Relaxed structures: CoNi3Si8

One point defect at a time was put into CoNi3Si8: Si vacancy (next to 2 Co, 2 Ni and 6 Si); Ni vacancy (site 2 of 2); Si interstitial. The perfect cell has 24 atoms. Its lattice was held, and the atoms relaxed.

A neutral Si vacancy (next to 2 Co, 2 Ni and 6 Si) in CoNi3Si8 (Cmmm), 24-atom cell, relaxed in PBEsol:
23
Lattice="-3.7883 5.3354 -3.7947 3.7883 -5.3354 -3.7947 -3.7883 -5.3354 -3.7947" pbc="T T T"
Si -1.958 -6.659 -9.463
Co -3.788 -5.294 -9.535
Si -1.909 -4.007 -9.485
Si -3.788 -4.08 -7.589
Ni -5.68 -2.668 -7.589
Ni -1.896 -2.668 -7.589
Si -3.788 -1.352 -7.589
Si -1.958 -6.659 -5.716
Ni 0 -5.351 -5.689
Si -1.909 -4.007 -5.694
Si -1.831 -1.324 -5.668
Ni -3.788 -0.015 -5.695
Si -1.879 1.329 -5.69
Co -3.788 -5.294 -5.644
Si -3.788 -4.024 -3.795
Si 0 -3.973 -3.795
Ni -1.902 -2.679 -3.795
Ni 1.902 -2.679 -3.795
Si -3.788 -1.347 -3.795
Si -3.788 1.334 -3.795
Si -3.788 4.024 -3.795
Si -1.831 -1.324 -1.921
Si -1.879 1.329 -1.899

A neutral Ni vacancy (site 2 of 2) in CoNi3Si8 (Cmmm), 24-atom cell, relaxed in PBEsol:
23
Lattice="-3.7883 5.3354 -3.7947 3.7883 -5.3354 -3.7947 -3.7883 -5.3354 -3.7947" pbc="T T T"
Si -0.026 -9.351 -7.596
Ni -1.859 -7.905 -7.624
Si -3.81 -4.041 -7.589
Ni -1.859 -2.761 -7.624
Si -0.026 -1.315 -7.596
Si -3.781 -1.351 -7.439
Si 1.909 -6.664 -5.664
Si -1.923 -6.645 -5.669
Si -1.922 -4.021 -5.669
Si 1.909 -4.002 -5.664
Si -5.709 -1.263 -5.725
Si -1.949 -1.336 -5.722
Co -0.094 0.002 -5.705
Si -5.709 1.268 -5.725
Si -1.949 1.341 -5.722
Ni 0.001 -5.333 -5.515
Ni -1.925 -2.641 -3.794
Si -0.022 -1.289 -3.794
Si -3.775 -1.23 -3.799
Si -3.775 1.235 -3.799
Ni -1.925 2.645 -3.794
Si 0.008 -3.979 -3.644
Co -0.012 0.002 -1.892

A neutral Si interstitial in CoNi3Si8 (Cmmm), 24-atom cell, relaxed in PBEsol:
{"group": "Imm2", "cell": {"a": 7.589, "b": 10.671, "c": 7.577}, "sites": [["Co", "4c", 0.2409, 0, 0.9849], ["Ni", "4c", 0.2384, 0.5, 0.9881], ["Ni", "4d", 0, 0.2462, 0.2679], ["Ni", "4d", 0, 0.2519, 0.7465], ["Si", "2a", 0, 0, 0.7885], ["Si", "4d", 0, 0.1182, 0.5047], ["Si", "4d", 0, 0.1391, 0.0232], ["Si", "4d", 0, 0.3723, 0.998], ["Si", "4d", 0, 0.381, 0.5009], ["Si", "8e", 0.2373, 0.3689, 0.2418], ["Si", "8e", 0.2466, 0.3781, 0.741]]}
